Relaxed structures: HfCoNi2Si4

Hydrostatic pressure was applied to HfCoNi2Si4. The atoms and the lattice relaxed at each pressure.

HfCoNi2Si4 (Pm), at 5 GPa, relaxed in PBEsol (VASP):
{"group": "Pm", "cell": {"a": 5.198, "b": 3.646, "c": 5.378, "beta": 102.21}, "sites": [["Co", "1a", 0.0469, 0, 0.1543], ["Hf", "1a", 0.5935, 0, 0.4081], ["Ni", "1b", 0.4097, 0.5, 0.6997], ["Ni", "1b", 0.9273, 0.5, 0.7781], ["Si", "1a", 0.1339, 0, 0.624], ["Si", "1a", 0.6422, 0, 0.9151], ["Si", "1b", 0.3169, 0.5, 0.0962], ["Si", "1b", 0.9295, 0.5, 0.3246]]}

HfCoNi2Si4 (Pm), at 10 GPa, relaxed in PBEsol (VASP):
{"group": "Pm", "cell": {"a": 5.013, "b": 3.565, "c": 5.555, "beta": 101.3}, "sites": [["Co", "1a", 0.0392, 0, 0.1174], ["Hf", "1a", 0.5879, 0, 0.3962], ["Ni", "1b", 0.3982, 0.5, 0.6856], ["Ni", "1b", 0.8954, 0.5, 0.7703], ["Si", "1a", 0.1238, 0, 0.6868], ["Si", "1a", 0.6292, 0, 0.9062], ["Si", "1b", 0.0047, 0.5, 0.3606], ["Si", "1b", 0.3216, 0.5, 0.0769]]}

HfCoNi2Si4 (Pm), at 20 GPa, relaxed in PBEsol (VASP):
{"group": "Pm", "cell": {"a": 5.08, "b": 3.617, "c": 5.158, "beta": 102.61}, "sites": [["Co", "1a", 0.0524, 0, 0.1452], ["Hf", "1a", 0.5985, 0, 0.4108], ["Ni", "1b", 0.4021, 0.5, 0.6841], ["Ni", "1b", 0.9194, 0.5, 0.7823], ["Si", "1a", 0.1307, 0, 0.6381], ["Si", "1a", 0.6343, 0, 0.918], ["Si", "1b", 0.3257, 0.5, 0.0978], ["Si", "1b", 0.9368, 0.5, 0.3236]]}
